Tetragonal Eu2Ag2Cd from first principles

The starting structure is that of Nd2Au2In (P4/mbm), with Nd replaced by Eu, In replaced by Cd, and Au replaced by Ag.

VASP relaxed the atoms and the lattice in PBE+U, with PBE PAW potentials (Ag, Cd, Eu), a 520 eV cutoff, Gaussian smearing of 0.1 eV, U = 6 eV on Eu f and 3×3×6 k-points along the computed cell's own vectors. The spins are collinear and spin–orbit coupling is left out, so no moment has an orbital part. An atom's moment is the part within a sphere round it, so the atoms' moments needn't add up to the cell's. In a test, a search of spin orders like the one below ended with antiparallel spins for three in four known antiferromagnets, and with parallel ones for seven in eight ferromagnets.

Computing times, on virtual CPUs of a shared server
Method | k-points | Work | Runs | Total CPU time
PBE+U (VASP) | 3×3×6 | 1 cell of 10 atoms, relaxed | 12 | 18 h
A total includes any relaxation, mostly from another method's geometry, and further runs for band edges, spin states, other properties or references, whose cells and meshes can differ.

The PBE+U formation energy is against the pure elements, each relaxed by the same method, and has no fitted corrections. In a test on known compounds, such values lay typically 0.05 eV per atom from measured enthalpies, and over 0.18 in one case of ten. It doesn't show whether the crystal is stable against other compounds.

The crystal is tetragonal, P4/mbm (No. 127), with a = 8.144 Å, c = 4.353 Å. These and the sites are of the conventional cell, and the computed one has 10 atoms.

Element | Site | Position | Spin moment in PBE+U (μB)
Ag | 4g | 0.3765, 0.1235, 0 | 0.00
Cd | 2a | 0, 0, 0 | 0.01
Eu | 4h | 0.1763, 0.3237, 1/2 | 6.76

Property | Method and value
Net spin moment of the 10-atom cell | PBE+U gives 29.04 μB
Formation energy | PBE+U gives −0.318 eV/atom
Volume | PBE+U gives 28.87 Å³ per atom

In PBE+U the state given has parallel spins, and no gap or one of under 0.1 eV. Its spins started with sizes of 7 μB on Eu. The crystal was first relaxed from a start with parallel spins, and two other patterns of signs were then tried at that geometry. The first state is the one given. The nearest other had antiparallel spins that cancel, and lay 9 meV per atom of Eu above it. So small a difference leaves the true order open. The relaxation kept the symmetry of the atoms and their starting spins. Any distortions of under 0.02 Å were then averaged out.